Computed properties of LaHg3Al (I4mm)

This crystal was built from LaZn3Al (I4mm) by replacing Zn by Hg.

Method
The geometry is from r2SCAN (our DFT code, 500 eV cutoff) under symmetry constraints. Values from the hybrid HSE06 (our DFT code), PBEsol (our DFT code) and r2SCAN+SOC (our DFT code) follow a separate relaxation.

Computing times, on virtual CPUs of a shared Intel Xeon server
Method | k-points | One run
r2SCAN (our DFT code) | 9×9×9 | 92 s on 1 CPU
PBEsol (our DFT code) | 9×9×9 | 71 s on 1 CPU
r2SCAN+SOC (our DFT code) | 9×9×9 | 1.8 min on 2 CPUs
rMS-RPBEl (VASP) | 9×9×9 | not given
HSE06 (our DFT code) | 7×7×7 | 81 s on 4 CPUs
One run is the wall time to compute the 5-atom cell from scratch, at fixed geometry with those k-points, plus any analysis of its bands, orbitals and charges, which differs between methods.

HSE06 tends to make a metal's bands too wide and its moments too large, so a GGA is often nearer to measurement. The density of states is a broadened average over interpolated bands, and can be 20% or more from the value at the Fermi level itself.

Structure
The crystal is tetragonal (I4mm). Its primitive cell in extended XYZ format, in Å:
5
Lattice="0 -4.6319 0 -4.6319 0 0 2.3159 -2.3159 -5.6249" pbc="T T T"
Al 0 -4.632 -4.267
Hg -2.316 -2.316 -1.173
Hg -2.316 -4.632 -2.938
Hg 0 -2.316 -2.938
La 0 -4.632 -0.003

Properties
Property | r2SCAN | HSE06 | PBEsol | r2SCAN+SOC
Formation energy (eV/atom) | −0.408 | −0.442 | −0.426 | −0.492
Volume per atom (Å³) | 24.14 | 24.17 | 23.40 | 23.82
Bulk modulus (GPa) | n/a | 69 | 76 | n/a
Density of states at E_F (states/eV per atom) | 0.40 | 0.34 | 0.42 | 0.40
Shear modulus (GPa) | n/a | 33 | 26 | n/a
Debye temperature from elasticity (K) | n/a | 204 | 182 | n/a
Highest phonon at Γ (cm⁻¹) | 295 | 299 | 308 | n/a

It has no band gap in r2SCAN, and the states at the Fermi level are mainly La d and Hg p. It has none in HSE06 either. GAM in the program VASP has no result, as it relaxes the crystal to another structure.

Stability
At 0 K, r2SCAN finds no imaginary vibration at the zone centre, though the machine-learned potential MACE-MPA-0 finds a vibration that is very soft or unstable.